Cr2ZnC (R-3m)

The starting structure is a calculated one from the Alexandria database (agm001954204).

Method
We optimised the atoms and lattice with plane-wave r2SCAN in VASP, keeping the symmetry. We then ran N12 (VASP) on the result. For comparison we relaxed it with PBEsol (VASP) and the machine-learned potential MACE-MPA-0.

Computing times, on virtual CPUs of a shared Intel Xeon server
Method | k-points | One run
r2SCAN (VASP) | 14×14×14 | not given
r2SCAN (GPAW) | 14×14×14 | 9.4 min on 8 CPUs
PBEsol (VASP) | 14×14×14 | not given
N12 (VASP) | 14×14×14 | not given
MACE-MPA-0 | n/a | under 1 s on 1 CPU
PBEsol+DMFT (w2dynamics) | 14×14×14 | not given
One run is the wall time to compute the 4-atom cell from scratch, at fixed geometry with those k-points, plus any analysis of its bands, orbitals and charges, which differs between methods. DMFT's k-points and times are for primitive cells, which can have fewer atoms, and one run covers its bands and all the iterations of its loop.

The properties listed below are for a state with no moment on Cr. The formation energy's elemental references include diamond-cubic C. The Fermi velocity is from interpolated bands, which at times puts it 10 to 20% too low. N12 is a nonseparable gradient functional of the Minnesota family, fitted to molecules and solids. The density of states is a broadened average over interpolated bands, and can be 20% or more from the value at the Fermi level itself.

Properties
Property | Method and value
Formation energy (eV/atom) | r2SCAN gives 0.130, PBEsol gives −0.056, MACE-MPA-0 gives −0.058
Volume per atom (Å³) | r2SCAN gives 10.99, PBEsol gives 10.76, MACE-MPA-0 gives 11.22
Bulk modulus (GPa) | MACE-MPA-0 gives 134
Density of states at E_F (states/eV per atom) | r2SCAN gives 0.89, PBEsol gives 0.96, N12 gives 1.02
Highest phonon at Γ (cm⁻¹) | PBEsol gives 728, MACE-MPA-0 gives 532
Mean Fermi velocity (10⁵ m/s) | r2SCAN gives 2.7, PBEsol gives 2.4, N12 gives 2.3

It has no band gap in r2SCAN, and the states at the Fermi level are mainly Cr d. Dynamical mean-field theory (PBEsol+DMFT in w2dynamics; U = 4.5 eV and J = 0.7 eV on Cr d) describes the paramagnet at 600 K. Such results depend on U and J. The paramagnet is a Fermi liquid. It has a mass enhancement of 1.4 and no large unscreened d moment.

Stability
At 0 K, PBEsol finds no imaginary vibration at the zone centre. In r2SCAN it is unstable against its elements.

Structure
{"space_group": "R-3m (No. 166, hexagonal axes)", "abc_angstrom": [2.823, 2.823, 19.113], "angles": [90, 90, 120], "sites": [["C", "3b", 0, 0, 0.5], ["Cr", "6c", 0, 0, 0.2216], ["Zn", "3a", 0, 0, 0]]}